Orthorhombic Mg2Mo2FeO8 from first principles

The starting structure is that of Mg2CoV2O8 (Cmce), with Co replaced by Fe, and V replaced by Mo.

VASP relaxed the atoms and the lattice in PBE+U, with PBE PAW potentials (O, Mg, Fe_pv, Mo_pv), a 520 eV cutoff, Gaussian smearing of 0.05 eV, U = 5.3 eV on Fe d, U = 4.38 eV on Mo d and 4×4×3 k-points along the computed cell's own vectors. r2SCAN was run once at that geometry, with no U, from the same starting spins. The spins are collinear and spin–orbit coupling is left out, so no moment has an orbital part. An atom's moment is the part within a sphere round it, so the atoms' moments needn't add up to the cell's. In a test, such moments on V to Ni lay typically 0.2 to 0.4 μB from measured ordered moments. In a test, a search of spin orders like the one below ended with antiparallel spins for three in four known antiferromagnets, and with parallel ones for seven in eight ferromagnets.

Computing times, on virtual CPUs of a shared Intel Xeon server
Method | k-points | Work | Runs | Total CPU time
PBE+U (VASP) | 4×4×3 | 1 cell of 26 atoms, relaxed | 9 | 12 h
r2SCAN (VASP) | 4×4×3 | 1 cell of 26 atoms, fixed geometry | 1 | 92 min
A total includes any relaxation, mostly from another method's geometry, and further runs for band edges, spin states, other properties or references, whose cells and meshes can differ.

The PBE+U formation energy is against the pure elements, each relaxed by the same method but with no U on Fe or Mo. It includes the fitted corrections of Wang et al. (2021) that the Materials Project uses: −0.687 eV for each O, −2.256 eV for each Fe and −3.202 eV for each Mo. In a test on known compounds, such values lay typically 0.05 eV per atom from measured enthalpies, and over 0.18 in one case of ten. It doesn't show whether the crystal is stable against other compounds.

The crystal is orthorhombic (Cmce). Its 26-atom cell in POSCAR format:
Mg2Mo2FeO8
1.0
3.0752 -5.88 0
3.0752 5.88 0
0 0 8.8782
O Mg Fe Mo
16 4 2 4
Direct
0.8517 0.6172 0.5138
0.6172 0.8517 0.4862
0.1172 0.3517 0.0138
0.3517 0.1172 0.9862
0.1483 0.3828 0.4862
0.3828 0.1483 0.5138
0.8828 0.6483 0.9862
0.6483 0.8828 0.0138
0.2417 0.7583 0.7329
0.7583 0.2417 0.2671
0.2583 0.7417 0.2329
0.7417 0.2583 0.7671
0.9959 0.0041 0.7451
0.0041 0.9959 0.2549
0.5041 0.4959 0.2451
0.4959 0.5041 0.7549
0.8734 0.6266 0.75
0.6266 0.8734 0.25
0.1266 0.3734 0.25
0.3734 0.1266 0.75
0 0 0.5
0.5 0.5 0
0.3695 0.6305 0.6144
0.6305 0.3695 0.3856
0.1305 0.8695 0.1144
0.8695 0.1305 0.8856

Spin moments in μB, in the same order of atoms:
PBE+U: −0.01 −0.01 −0.01 −0.01 −0.01 −0.01 −0.01 −0.01 0.01 0.01 0.01 0.01 −0.01 −0.01 −0.01 −0.01 0.00 0.00 0.00 0.00 3.70 3.70 −0.84 −0.84 −0.84 −0.84
r2SCAN: 0.02 0.02 0.02 0.02 0.02 0.02 0.02 0.02 −0.01 −0.01 −0.01 −0.01 0.03 0.03 0.03 0.03 −0.01 −0.01 −0.01 −0.01 3.67 3.67 −0.84 −0.84 −0.84 −0.84

Property | Method and value
Net spin moment of the 26-atom cell | PBE+U gives 4.00 μB, r2SCAN gives 4.00 μB
Formation energy | PBE+U gives −2.207 eV/atom
Volume | PBE+U gives 12.35 Å³ per atom

In PBE+U the state given has antiparallel spins that don't cancel, and a gap at the computed k-points. Its spins started with sizes of 5 μB on Fe and 1 μB on Mo. The crystal was first relaxed from a start with parallel spins, and two other patterns of signs were then tried at that geometry. The lower lay 62 meV per atom of Fe or Mo below the first state, so it was relaxed in its turn and is the one given. The first had parallel spins, with a net moment of 12.00 μB for this cell. An order that wasn't tried may lie lower. The relaxation kept the symmetry of the atoms and their starting spins. Any distortions of under 0.02 Å were then averaged out.